Relaxed structures: TaW3S4Se4

A uniaxial stress strained TaW3S4Se4 along [1-100]. Positive strain is tensile. The atoms and the rest of the lattice relaxed, so that the only stress is the imposed one.

TaW3S4Se4 (P3m1), -0.5% uniaxial strain along [1-100], relaxed in PBE+D3(BJ):
{"group": "Cm", "cell": {"a": 5.606, "b": 3.257, "c": 24.817, "beta": 90.0}, "sites": [["S", "2a", 0.3338, 0, 0.5596], ["S", "2a", 0.3338, 0, 0.6873], ["S", "2a", 0.3339, 0, 0.0602], ["S", "2a", 0.4995, 0.5, 0.4434], ["Se", "2a", 0.3339, 0, 0.1906], ["Se", "2a", 0.4995, 0.5, 0.313], ["Se", "2a", 0.4995, 0.5, 0.8047], ["Se", "2a", 0.4995, 0.5, 0.9413], ["Ta", "2a", 0, 0, 0.6234], ["W", "2a", 0.0001, 0, 0.1218], ["W", "2a", 0.3332, 0, 0.3818], ["W", "2a", 0.3333, 0, 0.873]]}

TaW3S4Se4 (P3m1), -1% uniaxial strain along [1-100], relaxed in PBE+D3(BJ):
{"group": "Cm", "cell": {"a": 5.578, "b": 3.26, "c": 24.833, "beta": 90.0}, "sites": [["S", "2a", 0.3343, 0, 0.5595], ["S", "2a", 0.3343, 0, 0.6873], ["S", "2a", 0.3345, 0, 0.0602], ["S", "2a", 0.4989, 0.5, 0.4434], ["Se", "2a", 0.3344, 0, 0.1906], ["Se", "2a", 0.499, 0.5, 0.313], ["Se", "2a", 0.499, 0.5, 0.8046], ["Se", "2a", 0.499, 0.5, 0.9414], ["Ta", "2a", 0, 0, 0.6234], ["W", "2a", 0.0003, 0, 0.1218], ["W", "2a", 0.3331, 0, 0.3818], ["W", "2a", 0.3333, 0, 0.873]]}

TaW3S4Se4 (P3m1), -1.5% uniaxial strain along [1-100], relaxed in PBE+D3(BJ):
{"group": "Cm", "cell": {"a": 5.55, "b": 3.264, "c": 24.849, "beta": 90.0}, "sites": [["S", "2a", 0.3347, 0, 0.5595], ["S", "2a", 0.3347, 0, 0.6873], ["S", "2a", 0.3351, 0, 0.0601], ["S", "2a", 0.4984, 0.5, 0.4435], ["Se", "2a", 0.335, 0, 0.1907], ["Se", "2a", 0.4984, 0.5, 0.313], ["Se", "2a", 0.4985, 0.5, 0.8045], ["Se", "2a", 0.4985, 0.5, 0.9414], ["Ta", "2a", 0, 0, 0.6234], ["W", "2a", 0.0004, 0, 0.1218], ["W", "2a", 0.333, 0, 0.3818], ["W", "2a", 0.3332, 0, 0.873]]}

TaW3S4Se4 (P3m1), -1.5% uniaxial strain along [1-100], other dimensions held, relaxed in PBE+D3(BJ):
{"group": "Cm", "cell": {"a": 5.55, "b": 3.253, "c": 24.806, "beta": 90.0}, "sites": [["S", "2a", 0.3345, 0, 0.6875], ["S", "2a", 0.3345, 0, 0.5593], ["S", "2a", 0.3348, 0, 0.0599], ["S", "2a", 0.4986, 0.5, 0.4437], ["Se", "2a", 0.3347, 0, 0.1909], ["Se", "2a", 0.4987, 0.5, 0.3128], ["Se", "2a", 0.4987, 0.5, 0.9416], ["Se", "2a", 0.4988, 0.5, 0.8043], ["Ta", "2a", 0, 0, 0.6234], ["W", "2a", 0.0004, 0, 0.1218], ["W", "2a", 0.333, 0, 0.3818], ["W", "2a", 0.3332, 0, 0.873]]}
